Monoclinic Ga2BN2Sb from first principles

This crystal was derived from Ga2AlN2P (Cm; itself made from GaN by substitution) by replacing P by Sb, then replacing Al by B.

Method
We optimised the atoms and lattice with plane-wave PBEsol in our DFT code, keeping the symmetry. For comparison we relaxed it with the hybrid HSE06 (our DFT code) and the machine-learned potential PET-OMat-S.

Computing times, on virtual CPUs of a shared AMD EPYC server
Method | k-points | One run
PBEsol (our DFT code) | 11×11×8 | 2 min on 1 CPU
r2SCAN (our DFT code) | 11×11×8 | 1.9 min on 1 CPU
HSE06 (our DFT code) | 9×9×7 | 3.2 min on 8 CPUs
RPA@r2SCAN (VASP) | n/a | not given
PET-OMat-S | n/a | under 1 s on 1 CPU
One run is the wall time to compute the 6-atom cell from scratch, at fixed geometry with those k-points, plus any analysis of its bands, orbitals and charges, which differs between methods. The RPA's time for a cell covers about twenty starts of its program, on the primitive cell and several k-meshes, which count as one run.

The cell's proportions changed by 24% as it relaxed. A machine-learned potential finds that this structure, once disturbed, distorts and gains at least 45 meV per atom. HSE06 tends to make a metal's bands too wide and its moments too large, so a GGA is often nearer to measurement. The density of states is a broadened average over interpolated bands, and can be 20% or more from the value at the Fermi level itself.

Structure
The crystal is monoclinic (Cm). Its primitive cell in extended XYZ format, in Å:
6
Lattice="7.1779 -1.4515 0.3745 7.1779 1.4515 0.3745 -2.3265 0 4.213" pbc="T T T"
N 0.535 0 1.395
N 5.804 0 3.883
B 0.811 0 0.045
Sb 9.495 0 4.719
Ga 4.157 0 2.637
Ga 7.527 0 2.886

Stability
At 0 K, PBEsol finds it unstable against strain. The RPA's numerical error is about 5 meV per atom in a crystal with a clear gap and 15 in one without, or at times three times that, so it doesn't resolve smaller differences. In RPA@r2SCAN (VASP), at the PBEsol geometry and so with some strain energy, this crystal's formation energy from the elements is −0.200 eV/atom.

Properties
Property | PBEsol | HSE06 | PET-OMat-S
Formation energy (eV/atom) | −0.238 | −0.177 | −0.207
Volume per atom (Å³) | 15.05 | 15.46 | 15.93
Density of states at E_F (states/eV per atom) | 0.15 | 0.16 | n/a
Highest phonon at Γ (cm⁻¹) | 1370 | n/a | 1340

It has no band gap in PBEsol. It has none in HSE06 either.